Computed properties of MnCo5Pt2 (I4/mmm)

MnCo5Pt2 was built from Fe3Pt (Pm-3m) by replacing Fe by Co, then replacing 16.7% of the Co by Mn in an ordered pattern.

Our DFT code relaxed the cell in PBEsol, with our DFT code's soft PAW datasets, plane waves to 420 eV, Gaussian smearing of 0.1 eV. A copy was also relaxed with the hybrid HSE06 (our DFT code) and the machine-learned potential SevenNet-l3i5.

Computing times, on virtual CPUs of a shared AMD EPYC server
Method | k-points | One run
PBEsol (our DFT code) | 9×9×9 | 97 s on 1 CPU
r2SCAN (our DFT code) | 9×9×9 | 67 s on 1 CPU
MGGAC (VASP) | 9×9×9 | not given
HSE06 (our DFT code) | 7×7×7 | 77 s on 12 CPUs
SevenNet-l3i5 | n/a | under 1 s on 1 CPU
PBEsol+DMFT (w2dynamics) | 10×10×10 | not given
One run is the wall time to compute the 8-atom cell from scratch, at fixed geometry with those k-points, plus any analysis of its bands, orbitals and charges, which differs between methods. DMFT's k-points and times are for primitive cells, which can have fewer atoms, and one run covers its bands and all the iterations of its loop.

The formation energy's elemental references include antiferromagnetic fcc Mn. HSE06 tends to make a metal's bands too wide and its moments too large, so a GGA is often nearer to measurement. The density of states is a broadened average over interpolated bands, and can be 20% or more from the value at the Fermi level itself. Bulk MnCo5Pt2 was computed with parallel spins. At its relaxed geometry under PBEsol, the lower of two antiparallel starts ends about 55 meV per magnetic atom higher, and no other order was tried.

Property | Method and value
Formation energy (eV/atom) | PBEsol gives −0.043, SevenNet-l3i5 gives −0.067
Spin moment per atom (μB) | PBEsol gives 1.45, HSE06 gives 1.86
Volume per atom (Å³) | PBEsol gives 11.88, SevenNet-l3i5 gives 12.38
Bulk modulus (GPa) | PBEsol gives 214, SevenNet-l3i5 gives 177
Density of states within 0.4 eV of E_F (states/eV per atom) | PBEsol gives 1.28, HSE06 gives 0.28

It has no band gap in PBEsol, and the states at the Fermi level are mainly Co d. It has none in HSE06 either. Dynamical mean-field theory (PBEsol+DMFT in w2dynamics; U = 7.3 eV and J = 0.88 eV on Co d; U = 6 eV and J = 0.76 eV on Mn d) describes the paramagnet at 600 K. Such results depend on U and J. The paramagnet is a metal whose carriers scatter off the localised d electrons of Mn, so no mass enhancement is given. It has unscreened d moments of up to 3.3 μB.

At 0 K, PBEsol finds no imaginary vibration at the zone centre, though SevenNet-l3i5 finds it unstable, with imaginary vibration at the zone centre (down to 104i cm⁻¹).

The crystal is tetragonal (I4/mmm). Its primitive cell in POSCAR format:
MnCo5Pt2
1.0
3.6359 0 3.6158
0 3.6158 3.6158
0 -3.6158 3.6158
Mn Co Pt
1 5 2
Direct
0 0.5 0
0 0 0.5
0.5 0 0
0.5 0.5 0.5
0.5 0 0.5
0.5 0.5 0
0 0 0
0 0.5 0.5